Crystal record: SrNdCo4O7 (C2)

The starting structure is that of BaTmFe4O7 (I-4), with Tm replaced by Nd, Fe replaced by Co, and Ba replaced by Sr.

Method
VASP relaxed the atoms and the lattice in PBE+U, with PBE PAW potentials (O, Co, Sr_sv, Nd_3), a 520 eV cutoff, Gaussian smearing of 0.05 eV, U = 3.32 eV on Co d and 4×4×3 k-points along the computed cell's own vectors. r2SCAN was run once at that geometry, with no U, from the same starting spins. The spins are collinear and spin–orbit coupling is left out, so no moment has an orbital part. An atom's moment is the part within a sphere round it, so the atoms' moments needn't add up to the cell's. In a test, such moments on V to Ni lay typically 0.2 to 0.4 μB from measured ordered moments. In a test, a search of spin orders like the one below ended with antiparallel spins for three in four known antiferromagnets, and with parallel ones for seven in eight ferromagnets.

Computing times, on virtual CPUs of a shared server
Method | k-points | Work | Runs | Total CPU time
PBE+U (VASP) | 4×4×3 | 1 cell of 26 atoms, relaxed | 18 | 19 h
r2SCAN (VASP) | 4×4×3 | 1 cell of 26 atoms, fixed geometry | 1 | 8.5 h
A total includes any relaxation, mostly from another method's geometry, and further runs for band edges, spin states, other properties or references, whose cells and meshes can differ.

A machine-learned potential finds that the relaxed structure, once disturbed, distorts and gains about 8 meV per atom or more. The relaxed crystal lies within 0.1 Å of the higher symmetry I-4. In a test of crystals so near a higher symmetry, about one in twenty had stopped over 1 meV per atom short of its minimum. The 4f electrons of Nd are frozen in the core, as in Nd³⁺, so no computed moment includes theirs. By Hund's rules the free ion has 3.27 μB, from spin and orbit together, and a crystal's field can lower that. The PBE+U formation energy is against the pure elements, each relaxed by the same method but with no U on Co. It includes the fitted corrections of Wang et al. (2021) that the Materials Project uses: −0.687 eV for each O and −1.638 eV for each Co. In a test on known compounds, such values lay typically 0.05 eV per atom from measured enthalpies, and over 0.18 in one case of ten. It doesn't show whether the crystal is stable against other compounds.

Structure
The crystal is monoclinic (C2). Its 26-atom cell in JSON:
{"lattice_angstrom": [[-3.1265, 3.1745, 4.5564], [3.1265, -3.1745, 4.5564], [6.2297, 6.3257, 0.0]], "species": ["O", "O", "O", "O", "O", "O", "O", "O", "O", "O", "O", "O", "O", "O", "Co", "Co", "Co", "Co", "Co", "Co", "Co", "Co", "Sr", "Sr", "Nd", "Nd"], "fractional": [[0.7942, 0.2812, 0.4382], [0.7812, 0.2942, 0.0618], [0.033, 0.9046, 0.2563], [0.4046, 0.533, 0.2437], [0.7376, 0.7376, 0.0], [0.2575, 0.2575, 0.0], [0.4983, 0.9983, 0.25], [0.2942, 0.7812, 0.9382], [0.2812, 0.7942, 0.5618], [0.533, 0.4046, 0.7563], [0.9046, 0.033, 0.7437], [0.2376, 0.2376, 0.5], [0.7575, 0.7575, 0.5], [0.9983, 0.4983, 0.75], [0.4897, 0.2703, 0.1375], [0.7703, 0.9897, 0.3625], [0.4779, 0.7557, 0.1104], [0.2557, 0.9779, 0.3896], [0.9897, 0.7703, 0.6375], [0.2703, 0.4897, 0.8625], [0.9779, 0.2557, 0.6104], [0.7557, 0.4779, 0.8896], [0.9999, 0.4999, 0.25], [0.4999, 0.9999, 0.75], [0.0002, 0.0002, 0.0], [0.5002, 0.5002, 0.5]]}

Spin moments in μB, without the 4f electrons of Nd, in the same order of atoms:
PBE+U: 0.15 0.15 −0.06 −0.06 0.00 0.00 −0.09 −0.15 −0.15 0.06 0.06 0.00 0.00 0.09 2.60 2.60 −2.78 −2.78 −2.60 −2.60 2.78 2.78 0.00 0.00 0.00 0.00
r2SCAN: 0.19 0.19 −0.02 −0.02 0.00 0.00 −0.05 −0.19 −0.19 0.02 0.02 0.00 0.00 0.05 2.58 2.58 −2.68 −2.68 −2.58 −2.58 2.68 2.68 0.00 0.00 0.00 0.00

Results
Net spin moment of the 26-atom cell, without the 4f electrons of Nd: PBE+U gives 0.00 μB, r2SCAN gives 0.00 μB
Formation energy: PBE+U gives −2.041 eV/atom
Volume: PBE+U gives 13.86 Å³ per atom

In PBE+U the state given has antiparallel spins that cancel, and a gap at the computed k-points. Its spins started with sizes of 0.6 μB on Co. The cell was doubled to hold this order. The crystal was first relaxed from a start with parallel spins, and two other patterns of signs were then tried at that geometry. The lower lay 75 meV per atom of Co below the first state, so it was relaxed in its turn and is the one given. The first had parallel spins, with a net moment of 22.00 μB for this cell. An order that wasn't tried may lie lower. The relaxation kept the symmetry of the atoms and their starting spins. Any distortions of under 0.02 Å were then averaged out. The crystal started in the space group I-4 and ended in C2. That change may belong to this one state at 0 K, and need not be seen in a sample.